Monoclinic La5Ga2 from first principles

The starting structure is a calculated one from the Alexandria database (agm003288439).

We optimised the atoms and lattice with plane-wave PBEsol in our DFT code, keeping the symmetry. We then ran the hybrid HSE06 (our DFT code) and r2SCAN (VASP) on the result. For comparison we relaxed it with the machine-learned potential PET-OMAD-S.

Computing times, on virtual CPUs of a shared AMD EPYC server
Method | k-points | One run
PBEsol (our DFT code) | 6×6×4 | 2.2 min on 1 CPU
r2SCAN (VASP) | 6×6×4 | not given
mBEEF (VASP) | 6×6×4 | not given
HSE06 (our DFT code) | 6×6×4 | 81 s on 12 CPUs
PET-OMAD-S | n/a | under 1 s on 1 CPU
One run is the wall time to compute the 14-atom cell from scratch, at fixed geometry with those k-points, plus any analysis of its bands, orbitals and charges, which differs between methods.

HSE06 tends to make a metal's bands too wide and its moments too large, so a GGA is often nearer to measurement. The density of states is a broadened average over interpolated bands, and can be 20% or more from the value at the Fermi level itself.

data_La5Ga2
_symmetry_space_group_name_H-M 'C2/c'
_symmetry_Int_Tables_number 15
_cell_length_a 16.019
_cell_length_b 5.806
_cell_length_c 8.729
_cell_angle_alpha 90
_cell_angle_beta 95.62
_cell_angle_gamma 90
loop_
_atom_site_label
_atom_site_fract_x
_atom_site_fract_y
_atom_site_fract_z
Ga1 0.0945 0.1901 0.0907
La1 0 0.2347 0.75
La2 0.1032 0.3109 0.4361
La3 0.2738 0.4339 0.1679

Formation energy (eV/atom): PBEsol gives −0.321, PET-OMAD-S gives −0.429
Volume per atom (Å³): PBEsol gives 28.86, PET-OMAD-S gives 28.47
Density of states within 0.4 eV of E_F (states/eV per atom): PBEsol gives 1.21, HSE06 gives 0.87, r2SCAN gives 1.06
Highest phonon at Γ (cm⁻¹): PBEsol gives 149, PET-OMAD-S gives 142

It has no band gap in PBEsol, and the states at the Fermi level are mainly La d. It has none in HSE06 either.

At 0 K, PBEsol finds almost no stiffness against one strain.